Relaxed structures: Bi3Se3O

One point defect at a time was put into Bi3Se3O: Se vacancy; Bi-on-Se antisite; Bi vacancy. The perfect cell has 28 atoms. Its lattice was held, and the atoms relaxed.

A neutral Se vacancy in Bi3Se3O (P63/m), 28-atom cell, relaxed in r2SCAN:
27
Lattice="8.6931 0 0 -4.3465 7.5284 0 0 0 12.2175" pbc="T T T"
Se 5.739 0.44 1.527
Bi -1.095 2.88 1.527
Bi 2.166 4.034 1.527
Se 5.365 4.603 1.527
O 0.001 4.783 1.527
Bi -1.067 6.673 1.527
Bi 2.1 2.514 4.364
Bi 5.576 0.769 4.536
O 4.365 2.593 4.532
Se -1.446 7.128 4.523
Se -1.01 2.807 4.572
Bi 5.261 4.593 4.593
Se 2.512 5.339 4.708
Se 5.717 0.603 7.636
Se 1.902 2.425 7.636
Bi -0.834 3.065 7.636
Se 5.385 4.811 7.636
O -0.014 5.112 7.636
Bi 2.236 5.283 7.636
Bi -1.283 6.915 7.636
Se 2.512 5.339 10.564
Bi 5.576 0.769 10.736
O 4.365 2.593 10.74
Se -1.01 2.807 10.699
Bi 5.261 4.593 10.679
Se -1.446 7.128 10.749
Bi 2.1 2.514 10.908

A neutral Se vacancy in Bi3Se3O (P63/m), 28-atom cell, relaxed in PBEsol:
27
Lattice="8.6188 0 0 -4.3094 7.4641 0 0 0 12.058" pbc="T T T"
Se 5.715 0.42 1.507
Bi -1.055 2.824 1.507
Bi 2.161 4.01 1.507
Se 5.31 4.578 1.507
O 0.01 4.753 1.507
Bi -1.094 6.631 1.507
Bi 2.065 2.469 4.34
Bi 5.548 0.735 4.474
O 4.327 2.563 4.492
Se -0.992 2.774 4.516
Bi 5.224 4.569 4.521
Se -1.457 7.064 4.473
Se 2.479 5.309 4.611
Se 5.687 0.613 7.536
Se 1.903 2.394 7.536
Bi -0.858 3.035 7.536
Se 5.332 4.78 7.536
O -0.014 5.079 7.536
Bi 2.233 5.257 7.536
Bi -1.288 6.891 7.536
Se 2.479 5.309 10.462
Bi 5.548 0.735 10.598
O 4.327 2.563 10.58
Se -0.992 2.774 10.557
Bi 5.224 4.569 10.551
Se -1.457 7.064 10.6
Bi 2.065 2.469 10.732

A neutral Bi-on-Se antisite in Bi3Se3O (P63/m), 28-atom cell, relaxed in r2SCAN:
28
Lattice="8.6931 0 0 -4.3465 7.5284 0 0 0 12.2175" pbc="T T T"
Se 5.659 0.587 1.527
Bi 2.119 2.193 1.527
Bi -0.813 2.89 1.527
Se 5.28 4.732 1.527
O 0.038 4.926 1.527
Bi 2.256 5.273 1.527
Bi -1.315 6.665 1.527
Bi 5.634 0.734 4.548
Bi 2.143 2.291 4.636
O 4.346 2.526 4.649
Se -1.04 2.823 4.584
Bi 5.241 4.543 4.56
Se 2.423 5.248 4.599
Se -1.396 7.017 4.606
Se 5.748 0.519 7.636
Se 1.881 2.317 7.636
Bi -0.928 3.025 7.636
Se 5.369 4.757 7.636
O -0.016 5.04 7.636
Bi 2.182 5.273 7.636
Bi -1.309 6.837 7.636
Bi 2.143 2.291 10.636
O 4.346 2.526 10.623
Bi 5.634 0.734 10.724
Se -1.04 2.823 10.687
Bi 5.241 4.543 10.712
Se 2.423 5.248 10.673
Se -1.396 7.017 10.666

A neutral Bi-on-Se antisite in Bi3Se3O (P63/m), 28-atom cell, relaxed in PBEsol:
28
Lattice="8.6188 0 0 -4.3094 7.4641 0 0 0 12.058" pbc="T T T"
Se 5.594 0.609 1.507
Bi 2.21 2.202 1.507
Bi -0.759 2.827 1.507
Se 5.253 4.612 1.507
O 0.063 4.881 1.507
Bi 2.27 5.281 1.507
Bi -1.33 6.593 1.507
Bi 5.577 0.705 4.497
Se -1.018 2.791 4.522
Bi 5.214 4.514 4.506
Se 2.393 5.223 4.536
Se -1.41 6.953 4.539
Bi 2.086 2.292 4.582
O 4.299 2.505 4.622
Se 5.698 0.527 7.536
Se 1.861 2.285 7.536
Bi -0.948 2.98 7.536
Se 5.3 4.719 7.536
O -0.026 4.997 7.536
Bi 2.178 5.221 7.536
Bi -1.313 6.8 7.536
Bi 2.086 2.292 10.49
O 4.299 2.505 10.45
Se 2.393 5.223 10.536
Se -1.41 6.953 10.533
Bi 5.577 0.705 10.575
Se -1.018 2.791 10.551
Bi 5.214 4.514 10.566

A neutral Bi vacancy in Bi3Se3O (P63/m), 28-atom cell, relaxed in r2SCAN:
27
Lattice="8.6931 0 0 -4.3465 7.5284 0 0 0 12.2175" pbc="T T T"
Se 5.818 0.579 1.527
Se 1.878 2.301 1.527
Se 5.325 4.796 1.527
O -0.032 5.057 1.527
Bi 2.042 5.211 1.527
Bi -1.272 6.71 1.527
Bi 2.16 2.289 4.393
Bi 5.32 4.51 4.432
Bi 5.711 0.772 4.464
O 4.357 2.509 4.488
Se 2.448 5.222 4.601
Se -1.41 7.029 4.595
Se -1.054 2.805 4.683
Se 5.763 0.467 7.636
Se 1.874 2.28 7.636
Bi -0.963 2.979 7.636
Se 5.375 4.763 7.636
O -0.014 5.011 7.636
Bi 2.19 5.177 7.636
Bi -1.282 6.816 7.636
Se -1.054 2.805 10.589
Se 2.448 5.222 10.671
Se -1.41 7.029 10.677
Bi 5.711 0.772 10.807
O 4.357 2.509 10.784
Bi 5.32 4.51 10.84
Bi 2.16 2.289 10.879

A neutral Bi vacancy in Bi3Se3O (P63/m), 28-atom cell, relaxed in PBEsol:
27
Lattice="8.6188 0 0 -4.3094 7.4641 0 0 0 12.058" pbc="T T T"
Se 5.755 0.574 1.507
Se 1.859 2.261 1.507
Se 5.243 4.788 1.507
O -0.058 4.987 1.507
Bi 2.031 5.154 1.507
Bi -1.252 6.693 1.507
Bi 5.656 0.732 4.425
Bi 2.109 2.283 4.366
Bi 5.295 4.48 4.38
O 4.317 2.487 4.471
Se 2.432 5.199 4.542
Se -1.404 6.964 4.539
Se -1.018 2.769 4.604
Se 5.729 0.472 7.536
Se 1.874 2.244 7.536
Bi -0.959 2.938 7.536
Se 5.321 4.722 7.536
O -0.005 4.968 7.536
Bi 2.203 5.135 7.536
Bi -1.276 6.777 7.536
Se -1.018 2.769 10.468
Se 2.432 5.199 10.531
Se -1.404 6.964 10.534
Bi 5.656 0.732 10.647
O 4.317 2.487 10.602
Bi 2.109 2.283 10.707
Bi 5.295 4.48 10.692
